HoCrSi2O7 (Cmme)

The starting structure is that of GdMnGe2O7 (Cmme), with Gd replaced by Ho, Mn replaced by Cr, and Ge replaced by Si.

VASP relaxed the atoms and the lattice in PBE+U, with PBE PAW potentials (O, Si, Cr_pv, Ho_3), a 520 eV cutoff, Gaussian smearing of 0.05 eV, U = 3.7 eV on Cr d and 4×4×5 k-points along the computed cell's own vectors. r2SCAN was run once at that geometry, with no U, from the same starting spins. Its potential for Cr has the 3p shell in the core. The spins are collinear and spin–orbit coupling is left out, so no moment has an orbital part. An atom's moment is the part within a sphere round it, so the atoms' moments needn't add up to the cell's. In a test, such moments on V to Ni lay typically 0.2 to 0.4 μB from measured ordered moments. In a test, a search of spin orders like the one below ended with antiparallel spins for three in four known antiferromagnets, and with parallel ones for seven in eight ferromagnets.

Computing times, on virtual CPUs of a shared server
Method | k-points | Work | Runs | Total CPU time
PBE+U (VASP) | 4×4×5 | 1 cell of 22 atoms, relaxed | 5 | 74 min
r2SCAN (VASP) | 4×4×5 | 1 cell of 22 atoms, fixed geometry | 1 | 36 min
A total includes any relaxation, mostly from another method's geometry, and further runs for band edges, spin states, other properties or references, whose cells and meshes can differ.

The 4f electrons of Ho are frozen in the core, as in Ho³⁺, so no computed moment includes theirs. By Hund's rules the free ion has 10 μB, from spin and orbit together, and a crystal's field can lower that. The PBE+U formation energy is against the pure elements, each relaxed by the same method but with no U on Cr. It includes the fitted corrections of Wang et al. (2021) that the Materials Project uses: −0.687 eV for each O and −1.999 eV for each Cr. In a test on known compounds, such values lay typically 0.05 eV per atom from measured enthalpies, and over 0.18 in one case of ten. It doesn't show whether the crystal is stable against other compounds.

The crystal is orthorhombic (Cmme). Its 22-atom cell in fractional coordinates:
a, b, c = 7.743, 7.743, 4.57 Å; α, β, γ = 90°, 90°, 120.33°
O 0.25 0.75 0.3141
O 0.75 0.25 0.6859
O 0.308 0.0223 0.7451
O 0.192 0.4777 0.7451
O 0.4777 0.192 0.2549
O 0.0223 0.308 0.2549
O 0.4456 0.5544 0.262
O 0.0544 0.9456 0.262
O 0.9456 0.0544 0.738
O 0.5544 0.4456 0.738
O 0.5223 0.808 0.7451
O 0.9777 0.692 0.7451
O 0.692 0.9777 0.2549
O 0.808 0.5223 0.2549
Si 0.1381 0.8619 0.5164
Si 0.3619 0.6381 0.5164
Si 0.6381 0.3619 0.4836
Si 0.8619 0.1381 0.4836
Cr 0 0.5 0
Cr 0.5 0 0
Ho 0.75 0.75 0
Ho 0.25 0.25 0

Spin moments in μB, without the 4f electrons of Ho, in the same order of atoms:
PBE+U: 0.00 0.00 −0.01 0.01 −0.01 0.01 0.00 0.00 0.00 0.00 −0.01 0.01 −0.01 0.01 0.00 0.00 0.00 0.00 2.88 −2.88 0.00 0.00
r2SCAN: 0.00 0.00 −0.02 0.02 −0.02 0.02 0.00 0.00 0.00 0.00 −0.02 0.02 −0.02 0.02 0.00 0.00 0.00 0.00 2.82 −2.82 0.00 0.00

Property | Method and value
Net spin moment of the 22-atom cell, without the 4f electrons of Ho | PBE+U gives 0.00 μB, r2SCAN gives 0.00 μB
Formation energy | PBE+U gives −3.157 eV/atom
Volume | PBE+U gives 10.75 Å³ per atom

In PBE+U the state given has antiparallel spins that cancel, and a gap at the computed k-points. Its spins started with sizes of 4 μB on Cr. The crystal was first relaxed from a start with parallel spins, and one other pattern of signs was then tried at that geometry. That lay 1 meV per atom of Cr below the first state, so it was relaxed in its turn and is the one given. The first had parallel spins, with a net moment of 6.00 μB for this cell. So small a difference leaves the true order open. The relaxation kept the symmetry of the atoms and their starting spins. Any distortions of under 0.02 Å were then averaged out.